Relaxed structures: ZrTiO4

In ZrTiO4, every Ti atom was replaced by Si, Ge, Nb or Hf. Each began in the structure of ZrTiO4, and the atoms and the lattice relaxed within its symmetry.

ZrSiO4 (P21/m), relaxed in PBE (CP2K):
{"group": "P2_1/m", "cell": {"a": 5.432, "b": 3.639, "c": 6.913, "beta": 101.55}, "sites": [["O", "2e", 0.1013, 0.75, 0.3397], ["O", "2e", 0.1435, 0.75, 0.7732], ["O", "2e", 0.2947, 0.25, 0.0291], ["O", "2e", 0.4229, 0.25, 0.6421], ["Si", "2e", 0.2049, 0.25, 0.7867], ["Zr", "2e", 0.2679, 0.25, 0.3044]]}

ZrGeO4 (P21/m), relaxed in PBEsol (VASP):
{"group": "P2_1/m", "cell": {"a": 5.488, "b": 3.65, "c": 6.936, "beta": 100.65}, "sites": [["Ge", "2e", 0.2267, 0.25, 0.808], ["O", "2e", 0.0908, 0.75, 0.3544], ["O", "2e", 0.1342, 0.75, 0.7983], ["O", "2e", 0.3337, 0.25, 0.0634], ["O", "2e", 0.4383, 0.25, 0.6363], ["Zr", "2e", 0.2567, 0.25, 0.3247]]}

ZrGeO4 (P21/m), relaxed in PBE (CP2K):
{"group": "P2_1/m", "cell": {"a": 5.631, "b": 3.734, "c": 7.038, "beta": 101.79}, "sites": [["Ge", "2e", 0.2205, 0.25, 0.8015], ["O", "2e", 0.1036, 0.75, 0.3442], ["O", "2e", 0.1298, 0.75, 0.7882], ["O", "2e", 0.3287, 0.25, 0.0576], ["O", "2e", 0.4302, 0.25, 0.6342], ["Zr", "2e", 0.2599, 0.25, 0.3178]]}

ZrNbO4 (P21/m), relaxed in PBE (CP2K):
{"group": "P2_1/m", "cell": {"a": 6.275, "b": 3.592, "c": 6.43, "beta": 110.79}, "sites": [["Nb", "2e", 0.4894, 0.25, 0.242], ["O", "2e", 0.1026, 0.25, 0.1527], ["O", "2e", 0.1582, 0.75, 0.6004], ["O", "2e", 0.3523, 0.25, 0.9064], ["O", "2e", 0.4172, 0.75, 0.3504], ["Zr", "2e", 0.0012, 0.75, 0.2546]]}

ZrHfO4 (P21/m), relaxed in PBE (CP2K):
{"group": "P2_1/m", "cell": {"a": 5.882, "b": 3.498, "c": 7.378, "beta": 110.21}, "sites": [["Hf", "2e", 0.4701, 0.25, 0.1999], ["O", "2e", 0.0972, 0.25, 0.1726], ["O", "2e", 0.1674, 0.75, 0.6016], ["O", "2e", 0.3364, 0.25, 0.9025], ["O", "2e", 0.4108, 0.75, 0.3235], ["Zr", "2e", 0.0332, 0.75, 0.2988]]}

ZrHfO4 (P21/m), held on the lattice of ZrTiO4, relaxed in PBEsol (VASP):
{"group": "P2_1/m", "cell": {"a": 6.176, "b": 3.623, "c": 6.685, "beta": 114.51}, "sites": [["Hf", "2e", 0.2428, 0.25, 0.773], ["O", "2e", 0.0779, 0.75, 0.168], ["O", "2e", 0.0829, 0.75, 0.666], ["O", "2e", 0.4334, 0.25, 0.0921], ["O", "2e", 0.4376, 0.25, 0.5985], ["Zr", "2e", 0.2484, 0.25, 0.2753]]}

ZrHfO4 (P21/m), held on the lattice of ZrTiO4, relaxed in PBE (CP2K):
{"group": "P2_1/m", "cell": {"a": 6.245, "b": 3.658, "c": 6.815, "beta": 112.83}, "sites": [["Hf", "2e", 0.2411, 0.25, 0.7801], ["O", "2e", 0.0866, 0.75, 0.1787], ["O", "2e", 0.0931, 0.75, 0.676], ["O", "2e", 0.4191, 0.25, 0.0871], ["O", "2e", 0.4288, 0.25, 0.5994], ["Zr", "2e", 0.25, 0.25, 0.2839]]}
